Crystal record: InGa2NSb2 (Cm)

InGa2NSb2 was built from InGa2AsSb2 (Cm; itself made from GaSb by substitution) by replacing As by N.

The geometry is from r2SCAN (our DFT code, 500 eV cutoff) under symmetry constraints. Single-point runs followed with the hybrid HSE06 (VASP). Values from PBEsol (our DFT code) and the machine-learned potential PET-MAD-S 1.6 follow a separate relaxation.

Computing times, on virtual CPUs of a shared AMD EPYC server
Method | k-points | One run
r2SCAN (our DFT code) | 9×7×9 | 3.5 min on 1 CPU
PBEsol (our DFT code) | 9×7×9 | 1.7 min on 1 CPU
LAK (VASP) | 9×7×9 | not given
HSE06 (VASP) | 8×6×8 | not given
PET-MAD-S 1.6 | n/a | under 1 s on 1 CPU
One run is the wall time to compute the 6-atom cell from scratch, at fixed geometry with those k-points, plus any analysis of its bands, orbitals and charges, which differs between methods. HSE06 (VASP) takes its exact exchange from every second k-point along each axis.

HSE06 tends to make a metal's bands too wide and its moments too large, so a GGA is often nearer to measurement. The density of states is a broadened average over interpolated bands, and can be 20% or more from the value at the Fermi level itself.

data_InGa2NSb2
_symmetry_space_group_name_H-M 'Cm'
_symmetry_Int_Tables_number 8
_cell_length_a 13.519
_cell_length_b 3.97
_cell_length_c 5.728
_cell_angle_alpha 90
_cell_angle_beta 114.1
_cell_angle_gamma 90
loop_
_atom_site_label
_atom_site_fract_x
_atom_site_fract_y
_atom_site_fract_z
Ga1 0.9664 0 0.0162
Ga2 0.339 0 0.2593
N1 0.8425 0 0.1039
In1 0.6972 0 0.7485
Sb1 0.4871 0 0.7412
Sb2 0.1678 0 0.3809

At 0 K, PBEsol finds no imaginary vibration at the zone centre.

Property | r2SCAN | HSE06 | PBEsol | PET-MAD-S 1.6
Formation energy (eV/atom) | −0.019 | n/a | 0.045 | −0.025
Volume per atom (Å³) | 23.39 | n/a | 23.02 | 23.25
Bulk modulus (GPa) | n/a | n/a | 64 | 62
Density of states at E_F (states/eV per atom) | 0.14 | 0.08 | 0.16 | n/a
Shear modulus (GPa) | n/a | n/a | 29 | 27
Debye temperature from elasticity (K) | n/a | n/a | 252 | 247
Highest phonon at Γ (cm⁻¹) | n/a | n/a | 550 | 558

It has no band gap in r2SCAN, and the states at the Fermi level are mainly Sb p and Ga p. It has none in HSE06 either.